Sr2Cu2MgO2Se2 (I4/mmm)

Sr2Cu2MgO2Se2 was modelled from Sr2Cu2ZnO2Se2 (I4/mmm) by replacing Zn by Mg.

We optimised the atoms and lattice with plane-wave r2SCAN in our DFT code, keeping the symmetry. For comparison we relaxed it with the hybrid HSE06 (our DFT code), PBEsol (our DFT code) and the machine-learned potential MACE-MPA-0.

Computing times, on virtual CPUs of a shared AMD EPYC server
Method | k-points | One run
r2SCAN (our DFT code) | 8×8×8 | 85 s on 1 CPU
PBEsol (our DFT code) | 8×8×8 | 53 s on 1 CPU
r2SCAN+rVV10 (our DFT code) | 8×8×8 | 45 s on 1 CPU
HSE06 (our DFT code) | 8×8×8 | 46 s on 12 CPUs
HSE06 (VASP) | 8×8×8 | not given
MACE-MPA-0 | n/a | under 1 s on 1 CPU
One run is the wall time to compute the 9-atom cell from scratch, at fixed geometry with those k-points, plus any analysis of its bands, orbitals and charges, which differs between methods. HSE06 (VASP) takes its exact exchange from every second k-point along each axis.

The crystal is tetragonal, I4/mmm (No. 139), with a = 4.060 Å, c = 18.293 Å. Its sites are O 4c (0, 1/2, 0); Cu 4d (0, 1/2, 1/4); Mg 2a (0, 0, 0); Se 4e (0, 0, 0.1695); Sr 4e (0, 0, 0.4122). Sr has 4 O at 2.59 Å; Mg has 4 O at 2.03 Å.

Property | Method and value
Band gap (eV) | r2SCAN gives 1.71, HSE06 gives 2.38, PBEsol gives 1.22
Formation energy (eV/atom) | r2SCAN gives −1.874, HSE06 gives −1.817, PBEsol gives −1.721
Volume per atom (Å³) | r2SCAN gives 16.76, HSE06 gives 16.89, PBEsol gives 16.29, MACE-MPA-0 gives 17.12
Bulk modulus (GPa) | HSE06 gives 76, PBEsol gives 80
Harmonic-mean electron mass (m_e) | r2SCAN gives 0.225, HSE06 gives 0.221, PBEsol gives 0.183
Harmonic-mean hole mass (m_e) | r2SCAN gives 0.66, HSE06 gives 0.59, PBEsol gives 0.50
Shear modulus (GPa) | HSE06 gives 48, PBEsol gives 42
Debye temperature from elasticity (K) | HSE06 gives 377, PBEsol gives 351
Highest TO phonon at Γ (cm⁻¹) | r2SCAN gives 549, HSE06 gives 541, PBEsol gives 561, MACE-MPA-0 gives 549

In r2SCAN the gap is direct; the valence edge is mainly Se p and Cu d.

At 0 K, r2SCAN finds no imaginary vibration at the zone centre, though MACE-MPA-0 finds it unstable against strain.